Crystal record: TiW3Al2C2 (P-6m2)

This crystal was built from TiW3Al2C2 (P3m1; itself made from TiCr3Al2C2 by substitution) by rearranging the Ti and W atoms into a pattern of space group P-6m2.

GPAW relaxed the cell in PBEsol, with GPAW's PBE PAW data sets, plane waves to 550 eV, Gaussian smearing of 0.1 eV. A copy was also relaxed with the machine-learned potential MACE-MPA-0.

Computing times, on virtual CPUs of a shared Intel Xeon (Granite Rapids) server
Method | k-points | One run
PBEsol (GPAW) | 12×12×1 | 2.1 min on 8 CPUs
MACE-MPA-0 | n/a | under 1 s on 1 CPU
One run is the wall time to compute the 16-atom cell from scratch, at fixed geometry with those k-points, plus any analysis of its bands, orbitals and charges, which differs between methods.

The density of states is a broadened average over interpolated bands, and can be 20% or more from the value at the Fermi level itself. The formation energy's elemental references include diamond-cubic C.

data_TiW3Al2C2
_symmetry_space_group_name_H-M 'P-6m2'
_symmetry_Int_Tables_number 187
_cell_length_a 2.988
_cell_length_b 2.988
_cell_length_c 27.176
_cell_angle_alpha 90
_cell_angle_beta 90
_cell_angle_gamma 120
loop_
_atom_site_label
_atom_site_fract_x
_atom_site_fract_y
_atom_site_fract_z
C1 0.3333 0.6667 0.125
C2 0.3333 0.6667 0.3752
Al1 0 0 0.2503
Al2 0.6667 0.3333 0
Al3 0.6667 0.3333 0.5
Ti1 0 0 0.0827
W1 0 0 0.4203
W2 0.6667 0.3333 0.1698
W3 0.6667 0.3333 0.33

Property | PBEsol | MACE-MPA-0
Formation energy (eV/atom) | −0.260 | −0.245
Volume per atom (Å³) | 13.13 | 13.39
Bulk modulus (GPa) | n/a | 202
Density of states within 0.4 eV of E_F (states/eV per atom) | 0.54 | n/a
Shear modulus (GPa) | n/a | 107

It has no band gap in PBEsol, and the states at the Fermi level are mainly W d.

At 0 K, PBEsol in our DFT code finds no imaginary vibration at the zone centre. In PBEsol another ordering, of space group P3m1, lies 18 meV/atom lower.